InSn3Bi (P21/m)

The starting structure is a calculated one from the Alexandria database (agm005814542).

Structure relaxed by PBEsol in our DFT code. Also run on that structure: the hybrid HISS+SOC (our DFT code).

Computing times, on virtual CPUs of a shared AMD EPYC server
Method | k-points | One run
PBEsol (our DFT code) | 5×9×4 | 1.8 min on 1 CPU
r2SCAN (VASP) | 5×9×4 | not given
MS-PBEl (VASP) | 5×9×4 | not given
HSE06 (our DFT code) | 5×9×4 | 84 s on 8 CPUs
HISS+SOC (our DFT code) | 5×9×4 | 6.1 min on 16 CPUs
One run is the wall time to compute the 10-atom cell from scratch, at fixed geometry with those k-points, plus any analysis of its bands, orbitals and charges, which differs between methods.

HISS+SOC tends to make a metal's bands too wide and its moments too large, so a GGA is often nearer to measurement. HISS is a doubly range-separated hybrid on PBE, with exact exchange only at middle range. The density of states is a broadened average over interpolated bands, and can be 20% or more from the value at the Fermi level itself.

Monoclinic, P21/m (No. 11), with a = 7.800 Å, b = 4.025 Å, c = 8.735 Å, β = 97.6°
In 2e (0.053, 3/4, 0.146)
Sn 2e (0.753, 1/4, 0.242), 2e (0.546, 1/4, 0.659), 2e (0.353, 1/4, 0.049)
Bi 2e (0.162, 1/4, 0.453)

Formation energy (eV/atom): PBEsol gives 0.013
Volume per atom (Å³): PBEsol gives 27.19
Bulk modulus (GPa): PBEsol gives 46
Density of states at E_F (states/eV per atom): PBEsol gives 0.52, HISS+SOC gives 0.44
Shear modulus (GPa): PBEsol gives 11
Debye temperature from elasticity (K): PBEsol gives 128
Highest phonon at Γ (cm⁻¹): PBEsol gives 100

It has no band gap in PBEsol. It has none in HSE06 or HISS+SOC either. Local-orbital LDA in the program CP2K has no result, as its relaxation didn't settle in 14 steps. The machine-learned potential SevenNet-0 has no result, as it relaxes the crystal to another structure.

At 0 K, PBEsol finds no imaginary vibration at the zone centre.